Relaxed structures: LaGaO3

Biaxial strain was applied to LaGaO3 in the (0001) plane. Positive strain is tensile. Indices refer to the conventional cell of the ordered crystal (R-3c). The atoms and the rest of the lattice relaxed, so that the only stress is the imposed one.

LaGaO3 (R-3c), -1.5% biaxial strain in the (0001) plane, relaxed in PBEsol (VASP):
{"group": "R-3c", "cell": {"a": 5.443, "c": 13.417}, "sites": [["Ga", "6b", 0, 0, 0], ["La", "6a", 0, 0, 0.25], ["O", "18e", 0, 0.438, 0.75]]}

LaGaO3 (R-3c), -0.75% biaxial strain in the (0001) plane, relaxed in PBEsol (VASP):
{"group": "R-3c", "cell": {"a": 5.485, "c": 13.345}, "sites": [["Ga", "6b", 0, 0, 0], ["La", "6a", 0, 0, 0.25], ["O", "18e", 0, 0.4359, 0.75]]}

LaGaO3 (R-3c), +0.75% biaxial strain in the (0001) plane, relaxed in PBEsol (VASP):
{"group": "R-3c", "cell": {"a": 5.568, "c": 13.208}, "sites": [["Ga", "6b", 0, 0, 0], ["La", "6a", 0, 0, 0.25], ["O", "18e", 0, 0.4319, 0.75]]}

LaGaO3 (R-3c), +1.5% biaxial strain in the (0001) plane, relaxed in PBEsol (VASP):
{"group": "R-3c", "cell": {"a": 5.609, "c": 13.143}, "sites": [["Ga", "6b", 0, 0, 0], ["La", "6a", 0, 0, 0.25], ["O", "18e", 0, 0.4301, 0.75]]}

LaGaO3 (R-3c), +1.5% biaxial strain in the (0001) plane, other dimensions held, relaxed in PBEsol (VASP):
{"group": "R-3c", "cell": {"a": 5.609, "c": 13.274}, "sites": [["Ga", "6b", 0, 0, 0], ["La", "6a", 0, 0, 0.25], ["O", "18e", 0, 0.4301, 0.75]]}
